Relaxed structures: Ta2WVS8

One point defect at a time was put into Ta2WVS8: V-on-Ta antisite (site 1 of 2); Ta vacancy (site 2 of 2). The perfect cell has 36 atoms. Its lattice was held, and the atoms relaxed.

Ta2WVS8 (P3m1), spin-polarized, relaxed in rVV10:
{"group": "P3m1", "cell": {"a": 3.292, "c": 24.596}, "sites": [["S", "1b", "1/3", "2/3", 0.3109], ["S", "1b", "1/3", "2/3", 0.4407], ["S", "1b", "1/3", "2/3", 0.8142], ["S", "1b", "1/3", "2/3", 0.9343], ["S", "1c", "2/3", "1/3", 0.0575], ["S", "1c", "2/3", "1/3", 0.1874], ["S", "1c", "2/3", "1/3", 0.5643], ["S", "1c", "2/3", "1/3", 0.6909], ["Ta", "1b", "1/3", "2/3", 0.1223], ["Ta", "1c", "2/3", "1/3", 0.3757], ["V", "1c", "2/3", "1/3", 0.8743], ["W", "1b", "1/3", "2/3", 0.6276]]}

A neutral V-on-Ta antisite (site 1 of 2) in Ta2WVS8 (P3m1), 36-atom cell, spin-polarized, relaxed in rVV10:
{"group": "P31m", "cell": {"a": 5.702, "c": 24.596}, "sites": [["S", "1a", 0, 0, 0.0649], ["S", "1a", 0, 0, 0.1849], ["S", "1a", 0, 0, 0.5601], ["S", "1a", 0, 0, 0.6899], ["S", "2b", "1/3", "2/3", 0.0649], ["S", "2b", "1/3", "2/3", 0.185], ["S", "2b", "1/3", "2/3", 0.5601], ["S", "2b", "1/3", "2/3", 0.69], ["S", "3c", 0, 0.6667, 0.3092], ["S", "3c", 0, 0.6667, 0.4358], ["S", "3c", 0, 0.6743, 0.9409], ["S", "3c", 0, 0.6745, 0.8141], ["Ta", "2b", "1/3", "2/3", 0.8775], ["Ta", "3c", 0, 0.6667, 0.6251], ["V", "1a", 0, 0, 0.8777], ["V", "3c", 0, 0.6666, 0.1248], ["W", "1a", 0, 0, 0.3725], ["W", "2b", "1/3", "2/3", 0.3725]]}

A neutral V-on-Ta antisite (site 1 of 2) in Ta2WVS8 (P3m1), 36-atom cell, spin-polarized, relaxed in r2SCAN+D3(BJ):
{"group": "P31m", "cell": {"a": 5.63, "c": 24.427}, "sites": [["S", "1a", 0, 0, 0.0656], ["S", "1a", 0, 0, 0.185], ["S", "1a", 0, 0, 0.5604], ["S", "1a", 0, 0, 0.6892], ["S", "2b", "1/3", "2/3", 0.0655], ["S", "2b", "1/3", "2/3", 0.185], ["S", "2b", "1/3", "2/3", 0.5605], ["S", "2b", "1/3", "2/3", 0.6892], ["S", "3c", 0, 0.6667, 0.3101], ["S", "3c", 0, 0.6667, 0.4355], ["S", "3c", 0, 0.6724, 0.9403], ["S", "3c", 0, 0.6725, 0.8139], ["Ta", "2b", "1/3", "2/3", 0.8771], ["Ta", "3c", 0, 0.6667, 0.6249], ["V", "1a", 0, 0, 0.8771], ["V", "3c", 0, 0.6666, 0.1252], ["W", "1a", 0, 0, 0.3728], ["W", "2b", "1/3", "2/3", 0.3728]]}

A neutral Ta vacancy (site 2 of 2) in Ta2WVS8 (P3m1), 36-atom cell, spin-polarized, relaxed in rVV10:
{"group": "P31m", "cell": {"a": 5.702, "c": 24.596}, "sites": [["S", "1a", 0, 0, 0.3101], ["S", "1a", 0, 0, 0.4366], ["S", "1a", 0, 0, 0.8116], ["S", "1a", 0, 0, 0.9415], ["S", "2b", "1/3", "2/3", 0.3101], ["S", "2b", "1/3", "2/3", 0.4367], ["S", "2b", "1/3", "2/3", 0.8115], ["S", "2b", "1/3", "2/3", 0.9416], ["S", "3c", 0, 0.3333, 0.0657], ["S", "3c", 0, 0.3333, 0.1858], ["S", "3c", 0, 0.3344, 0.6875], ["S", "3c", 0, 0.3351, 0.5612], ["Ta", "2b", "1/3", "2/3", 0.6245], ["Ta", "3c", 0, 0.3334, 0.8765], ["V", "1a", 0, 0, 0.1257], ["V", "2b", "1/3", "2/3", 0.1257], ["W", "3c", 0, 0.3334, 0.3733]]}

A neutral Ta vacancy (site 2 of 2) in Ta2WVS8 (P3m1), 36-atom cell, spin-polarized, relaxed in r2SCAN+D3(BJ):
{"group": "P31m", "cell": {"a": 5.63, "c": 24.427}, "sites": [["S", "1a", 0, 0, 0.3114], ["S", "1a", 0, 0, 0.4368], ["S", "1a", 0, 0, 0.8114], ["S", "1a", 0, 0, 0.9405], ["S", "2b", "1/3", "2/3", 0.3114], ["S", "2b", "1/3", "2/3", 0.4369], ["S", "2b", "1/3", "2/3", 0.8113], ["S", "2b", "1/3", "2/3", 0.9405], ["S", "3c", 0, 0.3333, 0.1853], ["S", "3c", 0, 0.3333, 0.0658], ["S", "3c", 0, 0.336, 0.5619], ["S", "3c", 0, 0.3363, 0.687], ["Ta", "2b", "1/3", "2/3", 0.6244], ["Ta", "3c", 0, 0.3334, 0.8759], ["V", "1a", 0, 0, 0.1255], ["V", "2b", "1/3", "2/3", 0.1255], ["W", "3c", 0, 0.3334, 0.3741]]}
